Relaxed structures: MgCdTe2

One point defect at a time was put into MgCdTe2: Cd-on-Mg antisite; Mg interstitial. The perfect cell has 36 atoms. Its lattice was held, and the atoms relaxed.

A neutral Cd-on-Mg antisite in MgCdTe2 (P3m1), 36-atom cell, relaxed in PBEsol (VASP):
{"group": "R3m", "cell": {"a": 13.725, "c": 22.392}, "sites": [["Cd", "3a", 0, 0, 0.1113], ["Cd", "9b", 0.2219, 0.4437, 0.9455], ["Cd", "9b", 0.2221, 0.1111, 0.9449], ["Cd", "9b", 0.2222, 0.1111, 0.6121], ["Mg", "3a", 0, 0, 0.444], ["Mg", "3a", 0, 0, 0.7771], ["Mg", "18c", 0.0002, 0.3334, 0.1106], ["Te", "3a", 0, 0, 0.2371], ["Te", "3a", 0, 0, 0.5689], ["Te", "3a", 0, 0, 0.902], ["Te", "9b", 0.2215, 0.443, 0.7371], ["Te", "9b", 0.2222, 0.1111, 0.4045], ["Te", "9b", 0.2222, 0.4444, 0.4044], ["Te", "18c", 0, 0.3335, 0.9021]]}

A neutral Mg interstitial in MgCdTe2 (P3m1), 36-atom cell, relaxed in PBEsol (VASP):
37
Lattice="6.8624 -3.962 7.4639 0 7.924 7.4639 -6.8624 -3.962 7.4639" pbc="T T T"
Cd -0.112 0.048 3.739
Te -0.08 0.063 6.542
Mg 2.226 1.412 7.329
Mg -4.696 -2.613 7.37
Mg -0.085 -2.595 7.373
Mg -2.374 1.408 7.37
Mg 4.475 -2.685 7.472
Mg -0.207 5.4 7.494
Te 2.246 1.386 10.131
Te -4.722 -2.623 10.154
Te -0.06 -2.609 10.165
Te 4.475 -2.59 10.247
Te -2.379 1.435 10.154
Te -0.1 5.338 10.265
Cd -2.397 -3.979 11.088
Cd -0.041 0.1 11.088
Cd 4.522 0.082 11.128
Cd 2.214 4.003 11.137
Cd 2.196 -3.911 11.201
Mg -4.62 0.024 11.155
Cd -2.387 4.031 11.203
Cd -2.363 -1.279 12.416
Te 4.471 0.071 13.937
Te 2.194 4.014 13.947
Te -2.373 -4.035 13.99
Te 2.2 -3.914 14.002
Te -4.823 0.141 14
Te 0.019 0.107 13.99
Te -2.384 3.997 14.006
Mg -0.1 -2.586 14.834
Mg -2.399 1.325 14.793
Mg 2.274 1.426 14.936
Te -0.026 -2.628 17.626
Te -2.366 1.321 17.595
Te 2.191 1.378 17.711
Cd -0.1 0.002 18.592
Te -0.116 0.051 21.401
